Relaxed structures: MgIn2

The outermost plane of In on both faces of a (010) film of MgIn2 was replaced by Al, Ga or Cd. The film has 12 atoms in its cell. They relaxed, at the in-plane lattice that an earlier step gave it.

A (010) film of MgIn2, about 9 Å thick ({001} on the underlying tetragonal axes), relaxed in PBEsol (VASP):
12
Lattice="9.7416 0.03 0 -0.0047 3.357 0 0 0 19.498" pbc="T T F"
In 1.649 1.683 6.461
Mg 4.868 1.694 6.548
In 8.088 1.704 6.461
Mg 0 0 8.622
In 3.272 0.01 8.679
In 6.465 3.377 8.679
In 1.596 1.683 10.819
In 8.141 1.704 10.819
Mg 4.868 1.694 10.876
Mg 0 0 12.95
In 3.219 0.011 13.037
In 6.518 3.376 13.037

A (010) film of MgIn2, about 9 Å thick ({001} on the underlying tetragonal axes), with Al for the outermost In, relaxed in PBEsol (VASP):
12
Lattice="9.7416 0.03 0 -0.0047 3.357 0 0 0 19.5725" pbc="T T F"
Mg 4.868 1.694 6.605
Al 1.338 1.684 6.854
Al 8.399 1.703 6.854
In 3.106 0.01 8.481
In 6.631 3.377 8.481
Mg 0 0 9.07
Mg 4.868 1.694 10.502
In 1.763 1.683 11.092
In 7.974 1.704 11.092
Al 6.212 0.02 12.718
Al 3.525 3.367 12.718
Mg 0 0 12.968

A (010) film of MgIn2, about 9 Å thick ({001} on the underlying tetragonal axes), with Al for the outermost In, relaxed in LDA (CP2K):
12
Lattice="9.7416 0.03 0 -0.0047 3.357 0 0 0 19.5725" pbc="T T F"
Mg 4.868 1.694 6.614
Al 1.306 1.685 6.914
Al 8.431 1.702 6.914
In 3.053 0.01 8.443
In 6.684 3.377 8.443
Mg 0 0 9.209
Mg 4.868 1.694 10.363
In 1.815 1.683 11.129
In 7.922 1.704 11.129
Al 6.179 0.022 12.659
Al 3.558 3.365 12.659
Mg 0 0 12.958

A (010) film of MgIn2, about 9 Å thick ({001} on the underlying tetragonal axes), with Ga for the outermost In, relaxed in PBEsol (VASP):
12
Lattice="9.7416 0.03 0 -0.0047 3.357 0 0 0 19.5725" pbc="T T F"
Mg 4.868 1.694 6.72
Ga 2.13 1.684 7.047
Ga 7.607 1.703 7.047
Mg 0 0 7.954
In 6.311 0.021 9.072
In 3.426 3.366 9.072
In 1.437 1.684 10.501
In 8.3 1.703 10.501
Mg 4.868 1.694 11.619
Ga 2.738 0.01 12.525
Ga 6.999 3.377 12.525
Mg 0 0 12.853

A (010) film of MgIn2, about 9 Å thick ({001} on the underlying tetragonal axes), with Ga for the outermost In, relaxed in LDA (CP2K):
12
Lattice="9.7416 0.03 0 -0.0047 3.357 0 0 0 19.5725" pbc="T T F"
Mg 4.868 1.694 6.728
Ga 2.18 1.684 7.124
Ga 7.557 1.703 7.124
Mg 0 0 7.799
In 6.292 0.021 9.132
In 3.445 3.366 9.132
In 1.419 1.685 10.44
In 8.318 1.702 10.44
Mg 4.868 1.694 11.773
Ga 2.688 0.01 12.449
Ga 7.049 3.377 12.449
Mg 0 0 12.845

A (010) film of MgIn2, about 9 Å thick ({001} on the underlying tetragonal axes), with Cd for the outermost In, relaxed in PBEsol (VASP):
12
Lattice="9.7416 0.03 0 -0.0047 3.357 0 0 0 19.5725" pbc="T T F"
Mg 4.868 1.694 6.587
Cd 1.552 1.682 6.694
Cd 8.185 1.705 6.694
In 6.498 0.021 8.689
In 3.239 3.366 8.689
Mg 0 0 8.751
Mg 4.868 1.694 10.821
In 1.625 1.684 10.883
In 8.112 1.703 10.883
Cd 3.317 0.011 12.879
Cd 6.42 3.376 12.879
Mg 0 0 12.986

A (010) film of MgIn2, about 9 Å thick ({001} on the underlying tetragonal axes), with Cd for the outermost In, relaxed in LDA (CP2K):
12
Lattice="9.7416 0.03 0 -0.0047 3.357 0 0 0 19.5725" pbc="T T F"
Mg 4.868 1.694 6.581
Cd 1.462 1.684 6.768
Cd 8.275 1.703 6.768
In 6.559 0.022 8.612
In 3.178 3.365 8.612
Mg 0 0 8.919
Mg 4.868 1.694 10.653
In 1.686 1.686 10.961
In 8.051 1.701 10.961
Cd 6.335 0.02 12.805
Cd 3.402 3.367 12.805
Mg 0 0 12.991
